Relaxed structures: GeSi5N8

In GeSi5N8, one Si atom in 20 (site 2 of 2) was replaced by Al, Ga or Bi. All runs used one cell of 56 atoms, in which the atoms and the lattice relaxed.

Al substituting for Si (site 2 of 2) in GeSi5N8 (I-4), 1 in 20, spin-polarized, relaxed in r2SCAN:
{"group": "I-4", "cell": {"a": 9.192, "c": 13.117}, "sites": [["Al", "2b", 0, 0, 0.5], ["Ge", "8g", 0.2482, 0.7513, 0.376], ["N", "8g", 0.089, 0.3724, 0.8269], ["N", "8g", 0.0936, 0.874, 0.0774], ["N", "8g", 0.0942, 0.3751, 0.3262], ["N", "8g", 0.1009, 0.8656, 0.5807], ["N", "8g", 0.1172, 0.8481, 0.2943], ["N", "8g", 0.1179, 0.3462, 0.5435], ["N", "8g", 0.1179, 0.3467, 0.044], ["N", "8g", 0.1212, 0.8458, 0.7954], ["Si", "2a", 0, 0, 0], ["Si", "2c", 0, 0.5, 0.25], ["Si", "2d", 0, 0.5, 0.75], ["Si", "8g", 0.0627, 0.1846, 0.813], ["Si", "8g", 0.0652, 0.6854, 0.064], ["Si", "8g", 0.0672, 0.6835, 0.5645], ["Si", "8g", 0.0675, 0.1867, 0.3127]]}

Al substituting for Si (site 2 of 2) in GeSi5N8 (I-4), 1 in 20, spin-polarized, relaxed in PBEsol:
{"group": "I-4", "cell": {"a": 9.204, "c": 13.148}, "sites": [["Al", "2b", 0, 0, 0.5], ["Ge", "8g", 0.2482, 0.7513, 0.3761], ["N", "8g", 0.0895, 0.3724, 0.8266], ["N", "8g", 0.0941, 0.874, 0.0771], ["N", "8g", 0.0947, 0.3751, 0.3259], ["N", "8g", 0.1015, 0.8657, 0.5803], ["N", "8g", 0.1172, 0.8485, 0.2946], ["N", "8g", 0.1178, 0.347, 0.5438], ["N", "8g", 0.1179, 0.3473, 0.0443], ["N", "8g", 0.1212, 0.8464, 0.7957], ["Si", "2a", 0, 0, 0], ["Si", "2c", 0, 0.5, 0.25], ["Si", "2d", 0, 0.5, 0.75], ["Si", "8g", 0.0629, 0.1845, 0.813], ["Si", "8g", 0.0655, 0.6853, 0.064], ["Si", "8g", 0.0673, 0.6834, 0.5646], ["Si", "8g", 0.0677, 0.1866, 0.3128]]}

Ga substituting for Si (site 2 of 2) in GeSi5N8 (I-4), 1 in 20, spin-polarized, relaxed in r2SCAN:
{"group": "I-4", "cell": {"a": 9.196, "c": 13.144}, "sites": [["Ga", "2b", 0, 0, 0.5], ["Ge", "8g", 0.2475, 0.7517, 0.3763], ["N", "8g", 0.0879, 0.3722, 0.827], ["N", "8g", 0.0937, 0.8742, 0.0776], ["N", "8g", 0.0944, 0.3755, 0.3259], ["N", "8g", 0.103, 0.8626, 0.5826], ["N", "8g", 0.1169, 0.8487, 0.2943], ["N", "8g", 0.1175, 0.3468, 0.0441], ["N", "8g", 0.1176, 0.3457, 0.543], ["N", "8g", 0.1218, 0.8455, 0.796], ["Si", "2a", 0, 0, 0], ["Si", "2c", 0, 0.5, 0.25], ["Si", "2d", 0, 0.5, 0.75], ["Si", "8g", 0.0622, 0.1844, 0.813], ["Si", "8g", 0.0656, 0.6855, 0.0644], ["Si", "8g", 0.0675, 0.6817, 0.5646], ["Si", "8g", 0.0678, 0.1875, 0.3117]]}

Ga substituting for Si (site 2 of 2) in GeSi5N8 (I-4), 1 in 20, spin-polarized, relaxed in PBEsol:
{"group": "I-4", "cell": {"a": 9.206, "c": 13.178}, "sites": [["Ga", "2b", 0, 0, 0.5], ["Ge", "8g", 0.2476, 0.7517, 0.3764], ["N", "8g", 0.0884, 0.3722, 0.8267], ["N", "8g", 0.0943, 0.8742, 0.0773], ["N", "8g", 0.0949, 0.3754, 0.3256], ["N", "8g", 0.1034, 0.8629, 0.5821], ["N", "8g", 0.1169, 0.8491, 0.2945], ["N", "8g", 0.1174, 0.3474, 0.0444], ["N", "8g", 0.1176, 0.3464, 0.5433], ["N", "8g", 0.1218, 0.8461, 0.7963], ["Si", "2a", 0, 0, 0], ["Si", "2c", 0, 0.5, 0.25], ["Si", "2d", 0, 0.5, 0.75], ["Si", "8g", 0.0624, 0.1843, 0.8131], ["Si", "8g", 0.0659, 0.6854, 0.0644], ["Si", "8g", 0.0676, 0.6817, 0.5647], ["Si", "8g", 0.0679, 0.1873, 0.3117]]}

Bi substituting for Si (site 2 of 2) in GeSi5N8 (I-4), 1 in 20, spin-polarized, relaxed in r2SCAN:
{"group": "I-4", "cell": {"a": 9.246, "c": 13.26}, "sites": [["Bi", "2b", 0, 0, 0.5], ["Ge", "8g", 0.2463, 0.7532, 0.3782], ["N", "8g", 0.0811, 0.3697, 0.8257], ["N", "8g", 0.0941, 0.8748, 0.0781], ["N", "8g", 0.0952, 0.3783, 0.3248], ["N", "8g", 0.1136, 0.8501, 0.2957], ["N", "8g", 0.1149, 0.3444, 0.5422], ["N", "8g", 0.1154, 0.3462, 0.0438], ["N", "8g", 0.1163, 0.8457, 0.5922], ["N", "8g", 0.1244, 0.8455, 0.7992], ["Si", "2a", 0, 0, 0], ["Si", "2c", 0, 0.5, 0.25], ["Si", "2d", 0, 0.5, 0.75], ["Si", "8g", 0.0601, 0.1825, 0.8124], ["Si", "8g", 0.0674, 0.6858, 0.0647], ["Si", "8g", 0.0704, 0.6718, 0.5667], ["Si", "8g", 0.0707, 0.1933, 0.3064]]}

Bi substituting for Si (site 2 of 2) in GeSi5N8 (I-4), 1 in 20, spin-polarized, relaxed in PBEsol:
{"group": "I-4", "cell": {"a": 9.256, "c": 13.291}, "sites": [["Bi", "2b", 0, 0, 0.5], ["Ge", "8g", 0.2463, 0.7533, 0.3782], ["N", "8g", 0.0815, 0.3695, 0.8255], ["N", "8g", 0.0946, 0.8749, 0.0779], ["N", "8g", 0.0959, 0.3784, 0.3244], ["N", "8g", 0.1136, 0.8509, 0.2961], ["N", "8g", 0.1149, 0.3451, 0.5424], ["N", "8g", 0.1151, 0.3467, 0.0443], ["N", "8g", 0.1174, 0.8456, 0.5914], ["N", "8g", 0.1244, 0.8461, 0.7994], ["Si", "2a", 0, 0, 0], ["Si", "2c", 0, 0.5, 0.25], ["Si", "2d", 0, 0.5, 0.75], ["Si", "8g", 0.0603, 0.1822, 0.8123], ["Si", "8g", 0.0679, 0.6859, 0.0649], ["Si", "8g", 0.0706, 0.6712, 0.5665], ["Si", "8g", 0.0707, 0.1933, 0.3065]]}
